Relaxed structures: PbSn2SSe2

One point defect at a time was put into PbSn2SSe2: S vacancy; Se vacancy; Sn vacancy. The perfect cell has 30 atoms. Its lattice was held, and the atoms relaxed.

PbSn2SSe2 (I4/mmm), relaxed in r2SCAN:
{"group": "I4/mmm", "cell": {"a": 4.242, "c": 18.001}, "sites": [["Pb", "2a", 0, 0, 0], ["S", "2b", 0, 0, 0.5], ["Se", "4e", 0, 0, 0.1695], ["Sn", "4e", 0, 0, 0.3364]]}

A neutral S vacancy in PbSn2SSe2 (I4/mmm), 30-atom cell, relaxed in r2SCAN:
{"group": "I4/m", "cell": {"a": 9.486, "c": 18.001}, "sites": [["Pb", "2a", 0, 0, 0], ["Pb", "8h", 0.0993, 0.7071, 0.5], ["S", "8h", 0.0975, 0.6978, 0], ["Se", "4e", 0, 0, 0.1713], ["Se", "16i", 0.1009, 0.7012, 0.3311], ["Sn", "4e", 0, 0, 0.3389], ["Sn", "16i", 0.1002, 0.6994, 0.1632]]}

A neutral S vacancy in PbSn2SSe2 (I4/mmm), 30-atom cell, relaxed in PBEsol:
{"group": "I4/m", "cell": {"a": 9.366, "c": 17.79}, "sites": [["Pb", "2a", 0, 0, 0], ["Pb", "8h", 0.0996, 0.7076, 0.5], ["S", "8h", 0.0967, 0.6972, 0], ["Se", "4e", 0, 0, 0.1719], ["Se", "16i", 0.101, 0.701, 0.331], ["Sn", "4e", 0, 0, 0.3398], ["Sn", "16i", 0.0999, 0.6992, 0.1629]]}

A neutral Se vacancy in PbSn2SSe2 (I4/mmm), 30-atom cell, relaxed in r2SCAN (doubtful: the cells may differ in a second way, such as a distortion that only some of them made, so their differences needn't come from the stated change):
{"group": "I4", "cell": {"a": 9.486, "c": 18.001}, "sites": [["Pb", "2a", 0, 0, 0.5826], ["Pb", "8c", 0.0999, 0.701, 0.1053], ["S", "2a", 0, 0, 0.125], ["S", "8c", 0.1008, 0.6982, 0.5913], ["Se", "2a", 0, 0, 0.7796], ["Se", "8c", 0.0913, 0.6941, 0.929], ["Se", "8c", 0.1001, 0.698, 0.2675], ["Sn", "2a", 0, 0, 0.2708], ["Sn", "2a", 0, 0, 0.9322], ["Sn", "8c", 0.0988, 0.7118, 0.4445], ["Sn", "8c", 0.0993, 0.6986, 0.772]]}

A neutral Se vacancy in PbSn2SSe2 (I4/mmm), 30-atom cell, relaxed in PBEsol:
{"group": "I4", "cell": {"a": 9.366, "c": 17.79}, "sites": [["Pb", "2a", 0, 0, 0.5863], ["Pb", "8c", 0.0996, 0.7003, 0.1032], ["S", "2a", 0, 0, 0.1175], ["S", "8c", 0.1009, 0.7008, 0.5986], ["Se", "2a", 0, 0, 0.7717], ["Se", "8c", 0.0921, 0.6952, 0.9317], ["Se", "8c", 0.1007, 0.6996, 0.2719], ["Sn", "2a", 0, 0, 0.2697], ["Sn", "2a", 0, 0, 0.9322], ["Sn", "8c", 0.0998, 0.6994, 0.766], ["Sn", "8c", 0.1002, 0.7101, 0.4414]]}

A neutral Sn vacancy in PbSn2SSe2 (I4/mmm), 30-atom cell, relaxed in r2SCAN (doubtful: the cells may differ in a second way, such as a distortion that only some of them made, so their differences needn't come from the stated change):
{"group": "I4", "cell": {"a": 9.486, "c": 18.001}, "sites": [["Pb", "2a", 0, 0, 0.8051], ["Pb", "8c", 0.0984, 0.7048, 0.3026], ["S", "2a", 0, 0, 0.3138], ["S", "8c", 0.0984, 0.698, 0.792], ["Se", "2a", 0, 0, 0.6359], ["Se", "2a", 0, 0, 0.9753], ["Se", "8c", 0.0988, 0.6861, 0.129], ["Se", "8c", 0.1006, 0.699, 0.4678], ["Sn", "2a", 0, 0, 0.4638], ["Sn", "8c", 0.0972, 0.6979, 0.6423], ["Sn", "8c", 0.0977, 0.7034, 0.9733]]}

A neutral Sn vacancy in PbSn2SSe2 (I4/mmm), 30-atom cell, relaxed in PBEsol:
{"group": "I4", "cell": {"a": 9.366, "c": 17.79}, "sites": [["Pb", "2a", 0, 0, 0.8049], ["Pb", "8c", 0.0986, 0.7048, 0.3003], ["S", "2a", 0, 0, 0.3126], ["S", "8c", 0.0986, 0.6981, 0.7999], ["Se", "2a", 0, 0, 0.6346], ["Se", "2a", 0, 0, 0.9743], ["Se", "8c", 0.0996, 0.6877, 0.1299], ["Se", "8c", 0.0999, 0.6982, 0.4705], ["Sn", "2a", 0, 0, 0.4645], ["Sn", "8c", 0.0979, 0.697, 0.6401], ["Sn", "8c", 0.0986, 0.7033, 0.967]]}
